GdCrO3 (Pnma)

The starting structure is Materials Project mp-18331.

VASP relaxed the atoms and the lattice in PBE+U, with PBE PAW potentials (O, Cr_pv, Gd), a 520 eV cutoff, Gaussian smearing of 0.05 eV, U = 3.7 eV on Cr d, U = 6 eV on Gd f and 4×3×4 k-points along the computed cell's own vectors. The spins are collinear and spin–orbit coupling is left out, so no moment has an orbital part. An atom's moment is the part within a sphere round it, so the atoms' moments needn't add up to the cell's. In a test, such moments on V to Ni lay typically 0.2 to 0.4 μB from measured ordered moments. In a test, a search of spin orders like the one below ended with antiparallel spins for three in four known antiferromagnets, and with parallel ones for seven in eight ferromagnets.

Computing times, on virtual CPUs of a shared Intel Xeon server
Method | k-points | Work | Runs | Total CPU time
PBE+U (VASP) | 4×3×4 | 1 cell of 20 atoms, relaxed | 6 | 8.1 h
A total includes any relaxation, mostly from another method's geometry, and further runs for band edges, spin states, other properties or references, whose cells and meshes can differ.

The PBE+U formation energy is against the pure elements, each relaxed by the same method but with no U on Cr. It includes the fitted corrections of Wang et al. (2021) that the Materials Project uses: −0.687 eV for each O and −1.999 eV for each Cr. In a test on known compounds, such values lay typically 0.05 eV per atom from measured enthalpies, and over 0.18 in one case of ten. It doesn't show whether the crystal is stable against other compounds.

The crystal is orthorhombic (Pnma). Its 20-atom cell in extended XYZ format, in Å:
20
Lattice="5.625 0 0 0 7.7195 0 0 0 5.3765" pbc="T T T"
O 1.683 3.449 3.749
O 1.129 4.27 1.061
O 4.496 0.41 4.316
O 3.942 7.309 1.627
O 3.942 4.27 1.627
O 4.496 3.449 4.316
O 1.129 7.309 1.061
O 1.683 0.41 3.749
O 2.621 1.93 0.552
O 0.191 5.79 3.24
O 5.434 1.93 2.137
O 3.004 5.79 4.825
Cr 2.812 3.86 0
Cr 0 3.86 2.688
Cr 0 0 2.688
Cr 2.812 0 0
Gd 5.275 5.79 0.089
Gd 3.163 1.93 2.777
Gd 2.462 5.79 2.6
Gd 0.35 1.93 5.288

Spin moments in μB, in the same order of atoms:
PBE+U: 0.01 −0.01 −0.01 0.01 0.01 −0.01 −0.01 0.01 0.00 0.00 0.00 0.00 2.88 −2.88 2.88 −2.88 6.84 −6.84 −6.84 6.84

Net spin moment of the 20-atom cell: PBE+U gives 0.00 μB
Formation energy: PBE+U gives −3.159 eV/atom
Volume: PBE+U gives 11.67 Å³ per atom

In PBE+U the state given has antiparallel spins that cancel, and a gap at the computed k-points. Its spins started with sizes of 4 μB on Cr and 7 μB on Gd. The crystal was first relaxed from a start with parallel spins, and two other patterns of signs were then tried at that geometry. The lower lay 11 meV per atom of Cr or Gd below the first state, so it was relaxed in its turn and is the one given. The first had parallel spins, with a net moment of 40.00 μB for this cell. An order that wasn't tried may lie lower. The relaxation kept the symmetry of the atoms and their starting spins. Any distortions of under 0.02 Å were then averaged out.

The measured lattice constant c is 5.312 Å (Crystallography Open Database entry 1533276, 1978; one of 2 reports), while PBE+U gives 5.377 Å. The measured lattice constant a is 5.5082 Å at 295 K (Yadav et al., 2024; one of 2 reports), while PBE+U gives 5.625 Å. The measured lattice constant b is 7.6 Å (Crystallography Open Database entry 1533276, 1978; one of 2 reports), while PBE+U gives 7.720 Å. The measured ordered moment of Cr is 2.36 μB at 20 K (Manuel et al., 2025; it includes the orbital moment).